Relaxed structures from a DFT study of Gd on Ti's site in TiO2 (P42/mnm)

They can include metastable forms and reference structures, such as a clean host or a free molecule. Learned potentials proposed many of the starting structures, and made any amorphous part.

A periodic cell (GdO128Ti63, charge -1), relaxed in r2SCAN:
192
Lattice="-9.1927 -9.1927 0 9.1927 -9.1927 0 0 -9.1927 11.8124" pbc="T T T"
Ti -2.249 -16.132 1.485
Ti 2.326 -16.045 1.488
O -3.685 -14.698 1.48
O 0.91 -14.668 1.486
O -5.484 -12.9 1.463
O -0.906 -12.892 1.467
O 3.694 -12.884 1.485
Ti -6.859 -11.516 1.51
Ti -2.302 -11.489 1.47
Ti 2.304 -11.495 1.475
Ti 6.846 -11.516 1.485
O -3.711 -10.096 1.456
O 0.901 -10.091 1.466
O 5.474 -10.103 1.487
O -5.496 -8.284 1.491
O -0.904 -8.287 1.463
O 3.701 -8.285 1.467
Ti -2.305 -6.884 1.475
Ti 2.298 -6.889 1.471
O -3.695 -5.497 1.486
O 0.906 -5.479 1.454
O -0.905 -3.693 1.489
O -0.929 -17.452 1.67
O -8.198 -10.184 1.818
Ti -4.585 -13.798 2.945
O -3.201 -12.388 2.946
O 1.395 -12.388 2.947
O -1.402 -10.589 2.938
O 3.196 -10.586 2.948
Ti 0 -9.188 2.931
O -3.198 -7.795 2.944
O 1.398 -7.787 2.937
O -1.395 -5.992 2.944
O 3.198 -5.99 2.946
Ti 0.01 -4.588 2.947
Ti -0.004 -18.377 3.045
O -3.222 -16.973 2.974
O 1.409 -16.957 2.967
O -1.411 -15.161 2.975
O 3.211 -15.168 2.981
Ti -0.009 -13.79 2.954
Ti 4.596 -13.788 2.958
O -7.747 -12.453 2.989
O 5.979 -12.403 2.982
O -5.928 -10.636 2.989
O 7.767 -10.597 2.965
Ti -4.6 -9.206 2.955
Ti 4.597 -9.178 2.958
O 3.692 -17.492 4.426
Ti -2.306 -16.078 4.436
Ti 2.293 -16.091 4.435
O -3.697 -14.687 4.431
O 0.895 -14.686 4.431
O 5.498 -14.69 4.43
O -5.485 -12.898 4.435
O -0.896 -12.877 4.43
O 3.695 -12.886 4.432
O 8.302 -12.881 4.425
Ti -2.301 -11.49 4.424
Ti 2.304 -11.494 4.416
Ti 6.902 -11.48 4.431
O -3.682 -10.081 4.433
O 0.902 -10.094 4.396
O 5.494 -10.086 4.43
O -0.904 -8.288 4.396
O 3.686 -8.294 4.43
Ti -2.307 -6.888 4.416
Ti 2.297 -6.886 4.426
O 0.889 -5.509 4.431
O 0.914 -19.296 4.518
O -0.91 -17.473 4.51
Ti -6.89 -11.5 4.455
O -1.401 -19.785 5.918
Ti -4.595 -18.382 5.904
Ti 0 -18.385 5.948
O -3.21 -16.977 5.913
O 1.401 -16.983 5.918
O 5.982 -16.977 5.891
O -5.994 -15.186 5.894
O -1.407 -15.174 5.914
O 3.2 -15.186 5.914
O 7.785 -15.174 5.891
Ti -4.601 -13.787 5.9
Ti -0.005 -13.79 5.901
Ti 4.593 -13.782 5.908
O -7.785 -12.403 5.918
O -3.198 -12.391 5.893
O 1.406 -12.403 5.889
O 5.995 -12.391 5.912
O -5.981 -10.598 5.92
O -1.401 -10.592 5.889
O 3.211 -10.599 5.89
Ti -4.596 -9.189 5.904
Ti 0.001 -9.191 5.859
O 1.4 -7.791 5.888
Ti -0.003 -4.599 5.9
O 0.912 -10.105 7.291
O -0.911 -8.281 7.298
O -0.897 -22.07 7.377
Ti -2.303 -20.684 7.38
Ti 2.305 -20.686 7.395
O -3.682 -19.273 7.374
O 0.902 -19.287 7.412
O -5.502 -17.493 7.381
O -0.904 -17.48 7.411
O 3.687 -17.488 7.378
Ti -6.904 -16.095 7.376
Ti -2.306 -16.082 7.387
Ti 2.303 -16.086 7.382
Ti 6.885 -16.076 7.366
O -8.298 -14.686 7.375
O -3.694 -14.69 7.377
O 0.89 -14.704 7.373
O 5.495 -14.687 7.376
O -5.497 -12.886 7.375
O -0.892 -12.883 7.381
O 3.706 -12.898 7.372
Ti -2.294 -11.486 7.371
Ti 2.298 -11.494 7.357
O -3.698 -10.086 7.376
Ti -0.011 -22.982 8.848
O -7.786 -16.959 8.841
O 5.97 -16.973 8.831
O -5.982 -15.169 8.824
O 7.782 -15.163 8.832
Ti -4.596 -13.789 8.848
Ti 0.02 -13.788 8.846
O 1.445 -12.454 8.818
O -3.215 -12.403 8.825
O -1.428 -10.599 8.841
O 3.263 -10.636 8.818
Ti -0.014 -9.188 8.763
O -3.201 -21.582 8.861
O 1.396 -21.581 8.862
O -1.403 -19.782 8.869
O 3.197 -19.78 8.861
Ti -4.602 -18.399 8.854
Ti -0.004 -18.383 8.876
Ti 4.601 -18.379 8.853
O -3.198 -16.988 8.861
O 1.398 -16.981 8.869
O -1.395 -15.187 8.861
O 3.198 -15.184 8.861
Ti 4.603 -13.795 8.86
O 0.993 -10.186 9.989
O 8.262 -17.454 10.139
O 0.91 -23.859 10.321
O -0.906 -22.085 10.34
O 3.694 -22.077 10.323
Ti -2.301 -20.682 10.335
Ti 2.302 -20.69 10.336
O 0.9 -19.285 10.342
O 5.475 -19.295 10.321
O -5.496 -17.476 10.316
O -0.904 -17.48 10.345
O 3.701 -17.478 10.34
Ti -2.305 -16.076 10.326
Ti 2.301 -16.086 10.336
Ti 6.937 -16.134 10.318
Ti -6.869 -16.039 10.319
O -3.696 -14.689 10.321
O 5.507 -14.698 10.327
O -0.905 -12.886 10.315
O 3.708 -12.901 10.344
Ti -2.337 -11.523 10.319
Ti 2.329 -11.517 10.303
O -3.711 -19.289 10.351
O 0.906 -14.672 10.35
O 1.501 -26.034 11.809
O -1.365 -24.418 11.809
Ti -0.002 -22.984 11.81
O -3.194 -21.589 11.809
O 1.399 -21.585 11.811
O 7.646 -19.882 11.809
O -1.4 -19.782 11.81
O 3.2 -19.783 11.81
O -6.08 -19.721 11.81
Ti -4.605 -18.361 11.809
Ti -0.001 -18.383 11.81
Ti 4.6 -18.386 11.81
O -3.21 -16.977 11.809
O 1.398 -16.983 11.809
O 6.034 -17.021 11.81
O -1.405 -15.173 11.809
O 3.206 -15.19 11.81
O -5.953 -15.148 11.81
Ti -4.599 -13.788 11.81
Ti -0.015 -13.774 11.805
Ti 4.64 -13.831 11.809
O -3.234 -12.434 11.809
O 1.339 -12.301 11.81
Gd 0.153 -9.347 11.811

A periodic cell (GdO128Ti63, charge -1), relaxed in r2SCAN:
192
Lattice="-9.1927 -9.1927 0 9.1927 -9.1927 0 0 -9.1927 11.8124" pbc="T T T"
Ti -2.282 -16.105 1.491
Ti 2.331 -16.041 1.484
O -3.698 -14.69 1.473
O 0.905 -14.676 1.488
O -5.494 -12.892 1.47
O -0.908 -12.895 1.463
O 3.692 -12.886 1.486
Ti -6.889 -11.488 1.499
Ti -2.304 -11.489 1.468
Ti 2.301 -11.497 1.475
Ti 6.849 -11.528 1.486
O -3.709 -10.096 1.46
O 0.899 -10.093 1.464
O 5.48 -10.102 1.488
O -5.491 -8.283 1.488
O -0.905 -8.289 1.464
O 3.7 -8.287 1.462
Ti -2.306 -6.884 1.472
Ti 2.297 -6.892 1.469
O -3.698 -5.498 1.485
O 0.902 -5.486 1.46
O -0.91 -3.704 1.487
O -0.958 -17.427 1.726
O -8.223 -10.162 1.758
Ti -4.593 -13.793 2.944
O -3.202 -12.39 2.945
O 1.393 -12.389 2.946
O -1.403 -10.591 2.937
O 3.194 -10.588 2.947
Ti -0.002 -9.191 2.931
O -3.2 -7.796 2.944
O 1.397 -7.791 2.937
O -1.398 -5.994 2.945
O 3.196 -5.992 2.946
O -3.241 -16.96 2.98
O 1.413 -16.966 2.966
O 3.21 -15.171 2.982
O -1.427 -15.146 2.98
Ti -0.014 -13.789 2.956
Ti 4.594 -13.788 2.958
O -7.763 -12.438 2.983
O 5.977 -12.405 2.984
O -5.947 -10.623 2.984
O 7.772 -10.605 2.964
Ti -4.599 -9.199 2.953
Ti 4.595 -9.181 2.955
Ti 0.009 -4.591 2.953
Ti 0.005 -18.38 3.051
O 3.691 -17.492 4.428
Ti -2.308 -16.078 4.438
Ti 2.29 -16.093 4.434
O -3.703 -14.684 4.433
O 0.891 -14.689 4.428
O 5.495 -14.69 4.43
O -5.492 -12.895 4.434
O -0.897 -12.876 4.431
O 3.692 -12.887 4.431
O 8.298 -12.885 4.427
Ti -6.886 -11.502 4.445
Ti -2.304 -11.49 4.422
Ti 2.3 -11.495 4.418
Ti 6.903 -11.478 4.429
O -3.686 -10.084 4.431
O 0.9 -10.095 4.396
O 5.495 -10.085 4.428
O -0.906 -8.289 4.396
O 3.681 -8.298 4.431
Ti -2.305 -6.889 4.416
Ti 2.297 -6.89 4.423
O 0.889 -5.509 4.431
O 0.911 -19.296 4.513
O -0.914 -17.473 4.51
O -1.403 -19.785 5.918
Ti -0.004 -18.385 5.948
O -3.214 -16.977 5.915
O 1.398 -16.984 5.918
O 5.979 -16.978 5.889
O -5.998 -15.186 5.894
O -1.41 -15.174 5.915
O 3.196 -15.187 5.913
O 7.783 -15.174 5.89
Ti -4.601 -13.79 5.901
Ti -0.003 -13.788 5.903
Ti 4.595 -13.786 5.905
O -7.788 -12.403 5.917
O -3.202 -12.391 5.893
O 1.404 -12.403 5.89
O 5.992 -12.391 5.911
O -5.984 -10.599 5.918
O -1.404 -10.592 5.888
O 3.208 -10.599 5.89
Ti -4.599 -9.191 5.903
Ti -0.001 -9.193 5.859
Ti 4.594 -9.192 5.903
O 1.397 -7.792 5.887
Ti -0.003 -4.596 5.903
O 0.907 -10.104 7.296
O -0.915 -8.282 7.296
O -0.897 -22.069 7.375
Ti -2.306 -20.686 7.379
Ti 2.3 -20.688 7.39
O -3.687 -19.277 7.374
O 0.9 -19.288 7.411
O -5.503 -17.492 7.378
O -0.906 -17.481 7.41
O 3.682 -17.491 7.376
Ti -6.908 -16.096 7.372
Ti -2.307 -16.081 7.385
Ti 2.299 -16.085 7.381
Ti 6.881 -16.076 7.362
O -8.303 -14.69 7.378
O -3.698 -14.691 7.375
O 0.889 -14.701 7.374
O 5.488 -14.684 7.373
O -5.501 -12.887 7.375
O -0.896 -12.886 7.379
O 3.7 -12.895 7.372
Ti -2.298 -11.485 7.368
Ti 2.304 -11.498 7.363
O -3.698 -10.085 7.377
O -7.782 -16.966 8.841
O 5.951 -16.96 8.825
O -5.985 -15.171 8.823
O 7.764 -15.147 8.825
Ti -4.601 -13.79 8.848
O -3.218 -12.406 8.822
O 1.428 -12.439 8.823
O -1.424 -10.607 8.841
O 3.243 -10.623 8.823
Ti -0.016 -9.197 8.76
Ti -0.016 -22.983 8.851
O -3.203 -21.583 8.859
O 1.392 -21.582 8.861
O -1.404 -19.785 8.867
O 3.194 -19.781 8.861
Ti -4.602 -18.394 8.852
Ti -0.005 -18.385 8.875
Ti 4.593 -18.378 8.852
O -3.2 -16.989 8.859
O 1.396 -16.984 8.867
O -1.398 -15.188 8.86
O 3.196 -15.186 8.86
Ti 0.008 -13.789 8.85
Ti 4.593 -13.789 8.862
O 0.967 -10.163 10.049
O 8.232 -17.427 10.082
O 0.904 -23.868 10.32
O -0.908 -22.087 10.344
O 3.691 -22.079 10.321
Ti -2.304 -20.682 10.333
Ti 2.299 -20.692 10.334
O -3.709 -19.289 10.346
O 0.898 -19.287 10.341
O 5.48 -19.295 10.319
O -5.491 -17.475 10.318
O -0.906 -17.483 10.342
O 3.701 -17.48 10.343
Ti -2.309 -16.08 10.329
Ti 2.296 -16.086 10.334
Ti 6.901 -16.105 10.31
Ti -6.87 -16.048 10.314
O -3.698 -14.691 10.32
O 0.902 -14.679 10.345
O 5.494 -14.689 10.332
O -0.911 -12.897 10.317
O 3.696 -12.892 10.336
Ti -2.341 -11.532 10.317
Ti 2.292 -11.49 10.308
O 1.521 -26.047 11.808
O -1.363 -24.429 11.81
O 3.236 -24.337 11.809
Ti -0.002 -22.988 11.81
O -3.202 -21.585 11.808
O 1.399 -21.589 11.81
O 7.654 -19.907 11.808
O -1.402 -19.783 11.809
O 3.201 -19.787 11.809
O -6.057 -19.738 11.81
Ti -4.609 -18.372 11.808
Ti -0.003 -18.384 11.809
Ti 4.599 -18.393 11.809
O -3.209 -16.981 11.809
O 1.396 -16.985 11.809
O 6.042 -17.026 11.81
O -1.406 -15.178 11.808
O 3.198 -15.186 11.808
Ti -4.601 -13.791 11.809
Ti -0.009 -13.778 11.809
Ti 4.603 -13.797 11.809
O -3.241 -12.434 11.81
O 1.352 -12.329 11.81
Gd 0.03 -9.226 11.806

A periodic cell (GdO52Ti25, charge +1), relaxed in HSE06:
78
Lattice="9.1927 0 -2.9531 0 4.5963 -8.8593 4.5963 9.1927 0" pbc="T T T"
Ti 6.518 6.901 -10.363
Ti 11.467 11.437 -10.424
O 10.133 8.285 -10.329
O 8.255 9.98 -10.298
O 10.06 12.847 -10.316
O 8.303 6.135 -9.723
O 7.978 7.354 -9.05
Ti 4.556 4.549 -8.861
O 1.565 6.072 -8.851
O 3.273 7.815 -8.854
Ti 9.312 9.318 -8.864
O 7.74 12.402 -8.853
O 12.376 12.466 -8.887
O 5.896 6.013 -8.827
Ti 4.548 9.221 -8.807
O 10.6 10.602 -8.846
O 5.946 10.666 -8.842
Ti 9.322 4.551 -8.598
O 12.924 10.123 -7.469
O 5.477 3.706 -7.412
O 3.713 5.471 -7.354
Ti 2.367 6.874 -7.352
O 5.57 8.319 -7.43
O 10.098 8.281 -7.387
O 8.258 9.974 -7.441
O 3.711 10.084 -7.367
Ti 11.621 11.54 -7.443
Ti 6.739 11.618 -7.355
O 8.303 5.461 -7.268
O 0.865 3.736 -7.222
Ti 6.829 6.772 -7.25
Ti 9.174 9.209 -5.985
O 10.524 10.635 -5.979
O 3.217 3.163 -5.908
O 7.733 3.241 -5.932
Ti 4.56 4.483 -5.941
O 1.484 5.983 -5.871
O 6 5.961 -5.881
O 10.591 5.976 -5.909
O 7.773 7.746 -5.905
O 3.24 7.801 -5.894
Ti 4.681 9.192 -5.885
O 6.035 10.594 -5.888
Ti 9.231 4.644 -5.752
O 12.807 10.187 -4.799
Ti 6.804 2.344 -4.566
O 5.525 8.287 -4.471
O 10.068 8.257 -4.469
Ti 2.386 2.188 -4.366
O 5.469 3.692 -4.402
O 10.091 3.662 -4.399
O 3.71 5.496 -4.449
O 8.281 5.457 -4.364
Ti 6.932 6.89 -4.373
Ti 11.411 6.861 -4.43
Ti 2.337 6.969 -4.44
O 8.346 10.072 -4.418
O 0.92 3.674 -4.326
O 6.172 1.214 -2.96
O 1.478 1.386 -2.952
O 7.812 3.034 -2.973
O 3.224 3.206 -2.963
Ti 4.504 4.713 -2.99
O 5.981 6.022 -2.951
O 12.278 7.706 -2.953
O 3.203 7.759 -2.96
Ti 9.194 9.072 -2.958
Ti 4.611 9.154 -2.956
O 10.56 5.953 -2.945
O 7.804 7.763 -2.94
Gd 8.834 0.407 -2.827
Ti 9.087 4.442 -2.846
O 3.779 0.914 -1.532
Ti 2.36 2.316 -1.457
O 5.501 3.776 -1.483
O 3.682 5.494 -1.477
O 5.473 8.323 -1.531
Ti 6.736 6.966 -1.425

A periodic cell (GdO52Ti25, charge -1), relaxed in HSE06:
78
Lattice="9.1927 0 -2.9531 0 4.5963 -8.8593 4.5963 9.1927 0" pbc="T T T"
Ti 6.863 6.929 -10.299
O 10.087 8.275 -10.307
O 8.276 10.043 -10.343
Ti 11.48 11.423 -10.334
O 10.077 12.875 -10.313
O 8.2 5.577 -9.965
Ti 4.622 4.625 -8.855
O 1.58 6.093 -8.858
O 3.256 7.845 -8.857
Ti 4.641 9.203 -8.857
O 5.984 10.649 -8.859
O 10.558 10.578 -8.851
O 7.753 12.424 -8.863
O 12.36 12.353 -8.862
Ti 9.233 4.604 -8.778
O 5.936 6.042 -8.818
O 10.633 6.002 -8.846
O 7.745 7.832 -8.82
Ti 9.131 9.227 -8.846
O 12.893 10.096 -7.465
O 5.475 3.712 -7.406
O 3.714 5.496 -7.359
Ti 6.945 6.861 -7.352
Ti 11.456 6.926 -7.383
Ti 2.33 6.965 -7.372
O 5.506 8.325 -7.397
O 10.077 8.29 -7.374
O 3.706 10.085 -7.389
O 8.286 10.078 -7.376
Ti 11.508 11.494 -7.415
Ti 6.862 11.577 -7.367
O 8.3 5.5 -7.304
O 0.926 3.666 -7.2
O 3.231 3.18 -5.889
O 7.733 3.232 -5.945
Ti 9.192 4.527 -5.858
Ti 4.564 4.588 -5.927
O 6.007 5.994 -5.9
O 10.58 5.973 -5.918
O 3.212 7.799 -5.888
O 7.79 7.782 -5.894
Ti 4.645 9.19 -5.931
Ti 9.184 9.213 -5.915
O 6.04 10.582 -5.885
O 10.526 10.627 -5.939
O 12.802 10.175 -4.797
Ti 6.813 2.308 -4.466
O 5.51 8.283 -4.491
O 10.089 8.279 -4.452
Ti 2.314 2.242 -4.398
O 0.894 3.671 -4.359
O 5.502 3.706 -4.42
O 10.095 3.669 -4.425
O 8.279 5.443 -4.398
O 3.712 5.489 -4.437
Ti 11.444 6.829 -4.44
Ti 6.899 6.851 -4.433
O 8.33 10.08 -4.405
O 6.11 1.315 -2.955
O 1.46 1.398 -2.953
O 3.229 3.209 -2.969
Ti 4.568 4.644 -2.974
O 10.546 5.921 -2.954
O 6.009 5.992 -2.969
O 12.257 7.65 -2.955
O 3.181 7.752 -2.963
O 7.83 7.761 -2.969
Ti 4.573 9.168 -3.042
Gd 9.002 0.199 -2.943
O 7.857 3.051 -2.949
Ti 9.174 4.57 -2.921
Ti 9.21 9.119 -2.947
O 5.521 8.269 -1.656
O 3.75 0.909 -1.512
Ti 2.377 2.319 -1.473
O 5.514 3.722 -1.488
O 3.705 5.489 -1.492
Ti 6.828 6.973 -1.471

A periodic cell (GdO52Ti25, net moment 1 μB), relaxed in HSE06:
78
Lattice="9.1927 0 -2.9531 0 4.5963 -8.8593 4.5963 9.1927 0" pbc="T T T"
Ti 6.74 7.013 -10.353
O 10.094 8.308 -10.318
O 8.28 10.06 -10.323
Ti 11.393 11.469 -10.348
O 10.035 12.875 -10.306
O 8.231 5.55 -10.118
Ti 4.57 4.663 -8.852
O 5.964 6.025 -8.861
O 10.568 6.019 -8.883
O 1.517 6.144 -8.852
O 7.786 7.788 -8.866
O 3.245 7.863 -8.865
O 5.935 10.728 -8.874
O 12.346 12.425 -8.878
O 7.689 12.463 -8.868
Gd 4.806 13.569 -8.87
Ti 9.191 9.17 -8.843
Ti 4.56 9.274 -8.847
O 10.569 10.586 -8.838
Ti 9.306 4.52 -8.676
O 12.904 10.125 -7.464
O 5.47 3.708 -7.416
O 3.701 5.502 -7.367
Ti 2.346 6.917 -7.364
Ti 6.954 6.873 -7.394
Ti 11.502 6.925 -7.375
O 5.503 8.349 -7.43
O 10.078 8.291 -7.38
O 3.698 10.119 -7.389
O 8.294 10.072 -7.393
Ti 6.969 11.477 -7.351
Ti 11.519 11.519 -7.419
O 8.294 5.492 -7.314
O 1.007 3.58 -7.023
Ti 4.653 9.201 -5.961
O 3.277 3.148 -5.88
O 7.756 3.207 -5.921
Ti 4.639 4.522 -5.913
O 6.008 6 -5.928
O 10.569 5.989 -5.921
O 3.202 7.806 -5.891
O 7.79 7.789 -5.921
Ti 9.233 9.199 -5.895
O 6.07 10.539 -5.865
O 10.564 10.606 -5.931
Ti 9.14 4.61 -5.81
O 12.864 10.114 -4.622
O 3.698 5.494 -4.451
Ti 6.854 6.905 -4.479
O 5.492 8.28 -4.512
O 10.079 8.298 -4.454
Ti 2.347 2.226 -4.393
Ti 6.937 2.206 -4.448
O 5.496 3.714 -4.428
O 10.085 3.699 -4.413
O 8.281 5.462 -4.406
Ti 11.438 6.846 -4.448
O 8.322 10.076 -4.407
O 0.918 3.676 -4.331
Ti 4.587 9.234 -3.057
O 1.435 1.421 -2.952
O 3.233 3.212 -2.955
Ti 4.577 4.653 -3.024
O 10.531 5.945 -2.952
O 6.036 5.954 -3
O 7.857 7.744 -3.001
O 3.152 7.785 -2.979
O 6.029 1.373 -2.937
O 7.803 3.134 -2.94
Ti 9.173 4.551 -2.907
O 12.202 7.709 -2.946
Ti 9.171 9.134 -2.936
O 5.59 8.202 -1.863
O 3.708 0.908 -1.498
Ti 2.341 2.384 -1.466
O 5.494 3.761 -1.477
O 3.693 5.532 -1.505
Ti 6.91 6.871 -1.527

A periodic cell (GdO52Ti25, charge +1), relaxed in DD-RSH-CAM:
78
Lattice="9.1927 0 -2.9531 0 4.5963 -8.8593 4.5963 9.1927 0" pbc="T T T"
Ti 6.53 6.905 -10.372
Ti 11.465 11.442 -10.417
O 10.133 8.288 -10.325
O 8.27 9.977 -10.291
O 10.057 12.853 -10.32
O 8.286 6.116 -9.728
O 7.975 7.332 -9.055
Ti 4.556 4.559 -8.863
O 3.275 7.823 -8.853
Ti 9.329 9.321 -8.865
O 7.732 12.406 -8.851
O 12.379 12.457 -8.879
O 5.89 6.018 -8.837
O 1.573 6.096 -8.847
Ti 4.552 9.225 -8.813
O 10.606 10.607 -8.848
O 5.946 10.674 -8.842
Ti 9.326 4.552 -8.596
O 12.925 10.121 -7.469
O 5.475 3.711 -7.412
O 3.709 5.468 -7.355
Ti 2.381 6.889 -7.354
O 5.561 8.318 -7.427
O 10.105 8.286 -7.386
O 8.276 9.973 -7.438
O 3.715 10.085 -7.373
Ti 11.611 11.542 -7.436
Ti 6.755 11.606 -7.35
O 8.302 5.458 -7.262
Ti 6.824 6.768 -7.26
O 0.879 3.726 -7.192
Ti 9.179 9.201 -5.979
O 10.526 10.635 -5.975
O 3.218 3.159 -5.904
O 7.73 3.236 -5.931
Ti 4.557 4.485 -5.937
O 1.482 5.989 -5.871
O 5.999 5.963 -5.887
O 10.586 5.979 -5.902
O 7.767 7.739 -5.912
O 3.239 7.8 -5.886
Ti 4.675 9.197 -5.892
O 6.039 10.593 -5.885
Ti 9.223 4.642 -5.755
O 12.801 10.184 -4.79
Ti 6.813 2.335 -4.563
O 5.519 8.292 -4.472
O 10.065 8.258 -4.46
Ti 2.386 2.188 -4.366
O 5.469 3.695 -4.412
O 10.086 3.668 -4.394
O 3.712 5.489 -4.445
O 8.279 5.456 -4.361
Ti 6.923 6.891 -4.382
Ti 11.414 6.857 -4.428
Ti 2.333 6.954 -4.437
O 8.335 10.062 -4.421
O 0.92 3.685 -4.32
O 6.142 1.237 -2.962
O 7.804 3.042 -2.97
O 3.229 3.204 -2.962
Ti 4.518 4.703 -2.991
O 5.985 6.02 -2.952
O 12.267 7.704 -2.952
O 3.196 7.756 -2.957
Ti 9.183 9.074 -2.957
Ti 4.596 9.16 -2.971
O 1.476 1.396 -2.948
O 10.561 5.956 -2.94
O 7.798 7.758 -2.946
Gd 8.875 0.38 -2.84
Ti 9.095 4.453 -2.849
O 5.482 8.317 -1.561
O 3.763 0.902 -1.525
Ti 2.361 2.327 -1.463
O 5.495 3.768 -1.481
O 3.688 5.49 -1.482
Ti 6.743 6.971 -1.431

A periodic cell (GdO52Ti25, charge -1), relaxed in DD-RSH-CAM:
78
Lattice="9.1927 0 -2.9531 0 4.5963 -8.8593 4.5963 9.1927 0" pbc="T T T"
Ti 6.866 6.923 -10.297
O 10.087 8.28 -10.308
O 8.285 10.039 -10.338
Ti 11.471 11.42 -10.332
O 10.068 12.878 -10.313
O 8.204 5.574 -9.971
Ti 4.617 4.625 -8.853
O 1.585 6.114 -8.858
O 3.257 7.848 -8.858
Ti 4.637 9.207 -8.86
O 5.986 10.657 -8.86
O 7.747 12.419 -8.862
O 12.351 12.351 -8.861
Ti 9.228 4.609 -8.767
O 5.94 6.041 -8.818
O 10.631 6.009 -8.846
O 7.746 7.826 -8.819
Ti 9.136 9.219 -8.845
O 10.56 10.577 -8.847
O 12.896 10.094 -7.461
O 5.471 3.714 -7.405
O 3.716 5.494 -7.358
Ti 6.938 6.866 -7.353
Ti 11.458 6.923 -7.381
Ti 2.336 6.967 -7.37
O 5.502 8.331 -7.397
O 10.075 8.291 -7.373
O 3.706 10.084 -7.389
O 8.292 10.073 -7.376
Ti 11.504 11.495 -7.415
Ti 6.866 11.568 -7.36
O 8.297 5.499 -7.303
O 0.934 3.661 -7.169
O 3.232 3.178 -5.889
O 7.732 3.227 -5.944
Ti 9.187 4.534 -5.862
Ti 4.567 4.587 -5.923
O 6.008 5.999 -5.9
O 10.582 5.976 -5.919
O 3.21 7.799 -5.886
O 7.786 7.78 -5.897
Ti 4.642 9.193 -5.933
Ti 9.187 9.212 -5.913
O 6.044 10.581 -5.882
O 10.53 10.626 -5.937
O 12.803 10.174 -4.793
Ti 6.824 2.304 -4.468
O 5.504 8.288 -4.492
Ti 2.315 2.248 -4.399
O 0.891 3.677 -4.358
O 5.5 3.706 -4.424
O 10.091 3.678 -4.426
O 8.283 5.442 -4.401
O 3.716 5.486 -4.436
Ti 11.441 6.827 -4.442
Ti 6.9 6.855 -4.435
O 10.083 8.281 -4.449
O 8.328 10.076 -4.408
Gd 9.034 0.163 -2.955
O 6.094 1.334 -2.953
O 1.462 1.408 -2.955
O 3.23 3.207 -2.969
Ti 4.579 4.638 -2.974
O 10.543 5.921 -2.955
O 6.017 5.988 -2.974
O 12.239 7.638 -2.954
O 3.175 7.753 -2.964
O 7.831 7.758 -2.972
Ti 4.572 9.169 -3.041
O 7.839 3.067 -2.947
Ti 9.175 4.568 -2.921
Ti 9.207 9.125 -2.949
O 5.533 8.256 -1.685
O 3.749 0.907 -1.508
Ti 2.376 2.325 -1.475
O 5.511 3.725 -1.484
O 3.707 5.486 -1.497
Ti 6.837 6.964 -1.48

A periodic cell (GdO52Ti25, net moment 1 μB), relaxed in DD-RSH-CAM:
78
Lattice="9.1927 0 -2.9531 0 4.5963 -8.8593 4.5963 9.1927 0" pbc="T T T"
Ti 6.741 7.016 -10.347
O 10.089 8.305 -10.316
O 8.283 10.056 -10.325
Ti 11.4 11.46 -10.344
O 10.041 12.878 -10.31
O 8.226 5.556 -10.093
Ti 4.573 4.647 -8.855
O 5.965 6.031 -8.862
O 10.577 6.014 -8.879
O 1.537 6.148 -8.854
O 7.774 7.792 -8.864
O 3.245 7.862 -8.864
Ti 4.564 9.27 -8.851
O 5.947 10.717 -8.872
O 12.35 12.414 -8.876
O 7.702 12.45 -8.867
Gd 4.77 13.608 -8.876
Ti 9.185 9.172 -8.846
O 10.57 10.587 -8.839
Ti 9.305 4.515 -8.673
O 12.908 10.118 -7.463
O 5.471 3.713 -7.413
O 3.707 5.499 -7.368
Ti 2.351 6.927 -7.367
Ti 6.941 6.874 -7.392
Ti 11.495 6.92 -7.378
O 5.499 8.348 -7.425
O 10.074 8.293 -7.381
O 3.702 10.11 -7.387
O 8.298 10.069 -7.39
Ti 11.508 11.512 -7.414
O 8.3 5.486 -7.315
Ti 6.955 11.479 -7.349
O 1.001 3.59 -7.04
Ti 4.648 9.2 -5.953
O 3.27 3.148 -5.881
O 7.749 3.208 -5.922
Ti 4.63 4.539 -5.914
O 6.012 6.003 -5.926
O 10.571 5.988 -5.92
O 3.2 7.802 -5.889
O 7.789 7.783 -5.921
Ti 9.225 9.197 -5.903
O 6.072 10.546 -5.868
O 10.564 10.611 -5.933
Ti 9.144 4.606 -5.82
O 12.857 10.122 -4.646
Ti 6.928 2.224 -4.454
O 3.701 5.493 -4.451
Ti 11.437 6.849 -4.451
Ti 6.866 6.903 -4.472
O 5.493 8.285 -4.509
O 10.079 8.299 -4.452
Ti 2.354 2.231 -4.397
O 5.492 3.719 -4.429
O 10.082 3.7 -4.415
O 8.285 5.458 -4.406
O 8.326 10.071 -4.409
O 0.915 3.675 -4.329
Ti 4.592 9.227 -3.054
O 1.445 1.421 -2.953
O 3.233 3.21 -2.959
Ti 4.579 4.653 -3.017
O 6.038 5.962 -3
O 7.852 7.744 -2.998
O 3.15 7.776 -2.978
O 6.035 1.377 -2.935
O 7.8 3.13 -2.938
Ti 9.178 4.555 -2.913
O 10.533 5.944 -2.949
O 12.203 7.688 -2.947
Ti 9.18 9.142 -2.941
O 5.584 8.208 -1.841
O 3.718 0.906 -1.497
Ti 2.345 2.377 -1.471
O 5.488 3.764 -1.481
O 3.694 5.524 -1.505
Ti 6.908 6.878 -1.526
